Relaxed structures: Co5NiSe8

One point defect at a time was put into Co5NiSe8: Co vacancy (4-fold site); Co vacancy (6-fold site); Ni interstitial. The perfect cell has 28 atoms. Its lattice was held, and the atoms relaxed.

A neutral Co vacancy (4-fold site) in Co5NiSe8 (I-4m2), 28-atom cell, relaxed in r2SCAN:
{"group": "P-4m2", "cell": {"a": 6.936, "c": 9.809}, "sites": [["Co", "1c", 0.5, 0.5, 0.5], ["Co", "4j", 0, 0.2516, 0.626], ["Co", "4k", 0.2466, 0.5, 0.8732], ["Ni", "2g", 0, 0.5, 0.2497], ["Se", "4j", 0, 0.2316, 0.3832], ["Se", "4j", 0, 0.2698, 0.8648], ["Se", "4k", 0.2357, 0.5, 0.6319], ["Se", "4k", 0.2671, 0.5, 0.1152]]}

A neutral Co vacancy (4-fold site) in Co5NiSe8 (I-4m2), 28-atom cell, relaxed in PBEsol:
{"group": "P-4m2", "cell": {"a": 6.856, "c": 9.697}, "sites": [["Co", "1c", 0.5, 0.5, 0.5], ["Co", "4j", 0, 0.2525, 0.6276], ["Co", "4k", 0.2438, 0.5, 0.8731], ["Ni", "2g", 0, 0.5, 0.2499], ["Se", "4j", 0, 0.232, 0.3845], ["Se", "4j", 0, 0.2653, 0.8675], ["Se", "4k", 0.2363, 0.5, 0.6318], ["Se", "4k", 0.2689, 0.5, 0.1158]]}

A neutral Co vacancy (6-fold site) in Co5NiSe8 (I-4m2), 28-atom cell, relaxed in r2SCAN:
27
Lattice="-4.9044 4.9044 0 -4.9044 -4.9044 0 0 0 9.8088" pbc="T T T"
Se -6.05 -1.154 1.158
Co -3.665 -1.239 1.23
Se -3.75 1.145 1.158
Co -6.134 1.229 1.239
Se -8.485 1.314 1.313
Se -6.219 3.581 1.313
Co -2.46 2.46 2.472
Se -3.572 -1.333 3.587
Se -6.214 1.31 3.588
Se -1.135 1.135 3.746
Co -8.576 1.207 3.692
Co -6.112 3.672 3.692
Se -3.759 3.759 3.659
Ni -4.889 -0.016 4.939
Se -3.757 -3.684 6.051
Se -1.221 -1.147 6.051
Co -1.227 1.227 6.132
Se -6.195 -1.319 6.226
Se -3.585 1.291 6.226
Co -2.458 -2.446 7.326
Se -1.329 1.329 8.493
Co -6.16 -1.23 8.561
Co -3.674 1.256 8.561
Se -3.588 3.588 8.551
Se -3.762 -1.142 8.655
Se -6.054 1.15 8.683
Ni -4.898 4.898 9.796

A neutral Co vacancy (6-fold site) in Co5NiSe8 (I-4m2), 28-atom cell, relaxed in PBEsol:
27
Lattice="-4.8482 4.8482 0 -4.8482 -4.8482 0 0 0 9.6968" pbc="T T T"
Se -5.988 -1.142 1.141
Se -3.706 1.14 1.141
Co -3.632 -1.217 1.211
Co -6.06 1.212 1.223
Se -8.392 1.298 1.306
Se -6.147 3.544 1.306
Co -2.421 2.421 2.437
Se -3.525 -1.323 3.551
Se -6.139 1.291 3.55
Se -1.121 1.121 3.708
Co -8.476 1.178 3.661
Co -6.026 3.628 3.661
Se -3.699 3.699 3.658
Ni -4.831 -0.017 4.871
Se -3.712 -3.663 5.992
Se -1.185 -1.136 5.992
Se -6.154 -1.299 6.141
Co -1.209 1.209 6.059
Se -3.549 1.305 6.141
Co -2.427 -2.421 7.256
Se -1.314 1.314 8.394
Se -3.566 3.566 8.401
Co -6.094 -1.211 8.462
Se -3.723 -1.125 8.547
Co -3.637 1.245 8.462
Se -5.983 1.134 8.58
Ni -0.002 0.002 9.693

A neutral Ni interstitial in Co5NiSe8 (I-4m2), 28-atom cell, relaxed in r2SCAN:
{"group": "C2", "cell": {"a": 9.809, "b": 9.809, "c": 9.809, "beta": 90.0}, "sites": [["Co", "4c", 0.1221, 0.1282, 0.1226], ["Co", "4c", 0.1249, 0.6272, 0.6235], ["Co", "4c", 0.1252, 0.3755, 0.3754], ["Co", "4c", 0.1297, 0.8904, 0.8681], ["Co", "4c", 0.2494, 0.7537, 0.2532], ["Ni", "2a", 0, 0.489, 0], ["Ni", "2a", 0, 0.7302, 0], ["Ni", "2b", 0, 0.0019, 0.5], ["Se", "4c", 0.1169, 0.3836, 0.6158], ["Se", "4c", 0.1176, 0.6185, 0.3829], ["Se", "4c", 0.1187, 0.1252, 0.8798], ["Se", "4c", 0.1195, 0.886, 0.124], ["Se", "4c", 0.1333, 0.1356, 0.3666], ["Se", "4c", 0.1345, 0.8684, 0.6323], ["Se", "4c", 0.1356, 0.3648, 0.1368], ["Se", "4c", 0.1394, 0.6166, 0.8605]]}

A neutral Ni interstitial in Co5NiSe8 (I-4m2), 28-atom cell, relaxed in PBEsol:
{"group": "C2", "cell": {"a": 9.696, "b": 9.696, "c": 9.697, "beta": 90.0}, "sites": [["Co", "4c", 0.1198, 0.1262, 0.1208], ["Co", "4c", 0.1241, 0.6271, 0.6223], ["Co", "4c", 0.1253, 0.3766, 0.375], ["Co", "4c", 0.1285, 0.8926, 0.8697], ["Co", "4c", 0.2495, 0.755, 0.2538], ["Ni", "2a", 0, 0.4868, 0], ["Ni", "2a", 0, 0.7283, 0], ["Ni", "2b", 0, 0.0022, 0.5], ["Se", "4c", 0.1166, 0.3837, 0.6149], ["Se", "4c", 0.1179, 0.6192, 0.3823], ["Se", "4c", 0.1191, 0.8859, 0.1239], ["Se", "4c", 0.12, 0.1271, 0.8793], ["Se", "4c", 0.1333, 0.1359, 0.3662], ["Se", "4c", 0.1338, 0.8683, 0.6329], ["Se", "4c", 0.1366, 0.3635, 0.1364], ["Se", "4c", 0.1407, 0.6144, 0.8595]]}
